K2BeO2 (I4/mmm)

The starting structure is a calculated one from the Alexandria database (agm002138699).

Method
We optimised the atoms and lattice with plane-wave HSE06 in VASP, keeping the symmetry. For comparison we relaxed it with r2SCAN (VASP), the machine-learned potential MACE-MPA-0 and SCAN+rVV10 (VASP).

Computing times, on virtual CPUs of a shared Intel Xeon server
Method | k-points | One run
HSE06 (VASP) | 4×4×4 | not given
r2SCAN (VASP) | 7×7×7 | not given
SCAN+rVV10 (VASP) | 7×7×7 | not given
SCAN (GPAW) | 7×7×7 | 4.2 min on 8 CPUs
HSEsol (VASP) | 4×4×4 | not given
HSE06+BSE (VASP) | 7×7×7 | not given
MACE-MPA-0 | n/a | under 1 s on 1 CPU
One run is the wall time to compute the 5-atom cell from scratch, at fixed geometry with those k-points, plus any analysis of its bands, orbitals and charges, which differs between methods. Semilocal runs correct the energies, forces and stresses of HSE06 (VASP) and HSEsol (VASP) for a coarse k-mesh, and a single run's time leaves them out. The time of a method with +BSE in its name includes its semilocal bands and screening, but not the run whose gap it borrows.

SCAN+rVV10 is the meta-GGA SCAN with nonlocal correlation for dispersion forces. SCAN+rVV10 typically makes a semiconductor's gap 0.8 eV too narrow. The HSE06 k-mesh is coarse, which can put its gap about 0.05 eV off.

Structure
Tetragonal, I4/mmm (No. 139), with a = 3.917 Å, c = 12.065 Å
Be 2a (0, 0, 0)
O 4e (0, 0, 0.1181)
K 4e (0, 0, 0.3413)

K has 5 O at 2.69 to 2.81 Å.

Properties
Property | Method and value
Band gap (eV) | HSE06 gives 4.23, r2SCAN gives 3.31, SCAN+rVV10 gives 3.23
Formation energy (eV/atom) | HSE06 gives −1.803, r2SCAN gives −1.955, MACE-MPA-0 gives −1.874, SCAN+rVV10 gives −2.008
Volume per atom (Å³) | HSE06 gives 18.51, r2SCAN gives 18.11, MACE-MPA-0 gives 18.65, SCAN+rVV10 gives 17.70
Bulk modulus (GPa) | MACE-MPA-0 gives 31
Harmonic-mean electron mass (m_e) | r2SCAN gives 0.507, SCAN+rVV10 gives 0.500
Shear modulus (GPa) | MACE-MPA-0 gives 12
Debye temperature from elasticity (K) | MACE-MPA-0 gives 295
Highest TO phonon at Γ (cm⁻¹) | MACE-MPA-0 gives 1424

In HSE06 the gap is direct; the valence edge is mainly O p; the conduction edge is mainly K s and O s. Excitons were added by the Bethe-Salpeter equation (HSE06+BSE, in VASP), on PBEsol bands moved rigidly to the gap of HSE06. In tests, such excitons' binding energies lay up to 35% above those of published calculations. The ions are held still. In a polar crystal their screening weakens the real binding, at times severalfold if it is well under 1 eV. The equation's k-mesh and limited bands can put its refractive index 5% off, or 10% near the absorption edge. HSE06's gap is often 1 to 3 eV too narrow in a wide-gap crystal, and about 1 eV in a thin film, which puts the excitons too low by as much, and an index up to 15% too high. In HSE06+BSE, the lowest direct exciton's binding energy is 1.14 eV and the mean refractive index at 589 nm is 1.75. The binding energy counts from the smallest direct gap, and that exciton is dark or weak.

Stability
At 0 K, PBEsol in the program Quantum ESPRESSO finds no imaginary vibration at the zone centre.